Computed properties of NpF3 (P63/m)

NpF3 was modelled from NpCl3 (P63/m) by replacing Cl by F.

Our DFT code relaxed the cell in PBEsol, with our DFT code's soft PAW datasets, plane waves to 420 eV, Gaussian smearing of 0.02 eV. A copy was also relaxed with the hybrid HSE06 (our DFT code).

Computing times, on virtual CPUs of a shared AMD EPYC server
Method | k-points | One run
PBEsol (our DFT code) | 5×5×7 | 45 s on 1 CPU
r2SCAN (our DFT code) | 5×5×7 | 56 s on 1 CPU
r2SCAN+SOC (VASP) | 5×5×7 | not given
HSE06 (our DFT code) | 3×3×4 | 2.7 min on 2 CPUs
HISS (our DFT code) | 3×3×4 | 2.4 min on 2 CPUs
One run is the wall time to compute the 8-atom cell from scratch, at fixed geometry with those k-points, plus any analysis of its bands, orbitals and charges, which differs between methods. Semilocal runs correct the energies, forces and stresses of HSE06 (our DFT code) and HISS (our DFT code) for a coarse k-mesh, and a single run's time leaves them out.

In compounds of U, Np and Pu the orbital moment opposes the spin and is usually the larger, so a spin moment doesn't compare with a measured moment. Spin-orbit coupling is strong in a 5f shell, and a method leaves it out unless its name or settings say otherwise. Spin-orbit coupling splits 5f bands by about 1 eV, so the gaps, masses and densities of states of a method without it are rough. PBEsol: Without a Hubbard U, the 5f levels lie too near the Fermi level, and PBEsol's volumes for magnetic 5f compounds are typically 4 to 5% below the measured ones. HSE06: A partly filled 5f shell can settle in one of several states, which need not be the lowest, nor the same in every cell. The HSE06 k-mesh is coarse, which can put its gap about 0.1 eV off. Bulk NpF3 was computed with parallel spins. At its relaxed geometry under PBEsol, the lower of two antiparallel starts ends within 15 meV per magnetic atom, so the true order is left open.

The crystal is hexagonal (P63/m). Its primitive cell in extended XYZ format, in Å:
8
Lattice="6.1355 0 0 -3.0677 5.3135 0 0 0 3.8045" pbc="T T T"
F 1.536 3.599 2.853
F 3.787 3.13 0.951
F 1.531 1.714 0.951
F -0.719 2.183 2.853
F -0.817 4.844 2.853
F 3.885 0.469 0.951
Np 3.068 1.771 2.853
Np 0 3.542 0.951

Property | Method and value
Band gap (eV) | PBEsol gives 0.16, HSE06 gives 3.52
Formation energy (eV/atom) | PBEsol gives −3.286
Spin moment per atom (μB) | PBEsol gives 1.00, HSE06 gives 1.00
Volume per atom (Å³) | PBEsol gives 15.50, HSE06 gives 16.20

The PBEsol gap is so narrow that the bands may be crossed or inverted. The hybrid HISS in our DFT code disagrees on the band gap, giving 4.73 eV. r2SCAN in our DFT code disagrees on the formation energy, giving −4.109 eV/atom.

At 0 K, the machine-learned potential SevenNet-0+D3(BJ) finds no imaginary vibration in a supercell of 64 atoms.